Relaxed structures: InAlO3

One point defect at a time was put into InAlO3: O vacancy (2-fold site); In vacancy. The perfect cell has 40 atoms. Its lattice was held, and the atoms relaxed.

A neutral O vacancy (2-fold site) in InAlO3 (R32), 40-atom cell, relaxed in PBE (VASP):
{"group": "C2", "cell": {"a": 10.99, "b": 10.481, "c": 7.593, "beta": 93.76}, "sites": [["Al", "4c", 0.1036, 0.9966, 0.8969], ["Al", "4c", 0.1042, 0.4984, 0.8991], ["Al", "4c", 0.143, 0.747, 0.6067], ["Al", "4c", 0.1692, 0.2617, 0.6164], ["In", "4c", 0.1002, 0.0144, 0.4085], ["In", "4c", 0.1064, 0.4969, 0.3906], ["In", "4c", 0.1387, 0.7508, 0.1076], ["In", "4c", 0.1429, 0.2478, 0.1072], ["O", "2a", 0, 0.3638, 0], ["O", "2a", 0, 0.8651, 0], ["O", "2b", 0, 0.6666, 0.5], ["O", "4c", 0.0666, 0.5668, 0.1352], ["O", "4c", 0.0675, 0.0657, 0.1355], ["O", "4c", 0.0882, 0.4144, 0.6721], ["O", "4c", 0.0997, 0.9052, 0.6857], ["O", "4c", 0.167, 0.3084, 0.374], ["O", "4c", 0.1671, 0.6621, 0.8326], ["O", "4c", 0.1675, 0.1669, 0.8278], ["O", "4c", 0.1735, 0.8278, 0.3652], ["O", "4c", 0.2428, 0.6196, 0.4939], ["O", "4c", 0.2483, 0.417, 0.9993]]}

A neutral In vacancy in InAlO3 (R32), 40-atom cell, spin-polarized, relaxed in PBE (VASP):
{"group": "R3", "cell": {"a": 10.481, "c": 13.762}, "sites": [["Al", "3a", 0, 0, 0.3977], ["Al", "3a", 0, 0, 0.6051], ["Al", "9b", 0.0018, 0.4991, 0.3957], ["Al", "9b", 0.0031, 0.4956, 0.6048], ["In", "3a", 0, 0, 0.0721], ["In", "9b", 0.0048, 0.5063, 0.8932], ["In", "9b", 0.1672, 0.3359, 0.444], ["O", "9b", 0.0013, 0.1638, 0.6701], ["O", "9b", 0.0026, 0.6718, 0.9989], ["O", "9b", 0.0288, 0.3342, 0.837], ["O", "9b", 0.0401, 0.8219, 0.8331], ["O", "9b", 0.1357, 0.1355, 0.502], ["O", "9b", 0.1519, 0.4835, 0.6687], ["O", "9b", 0.1652, 0.0007, 0.3345], ["O", "9b", 0.1731, 0.6997, 0.8288]]}
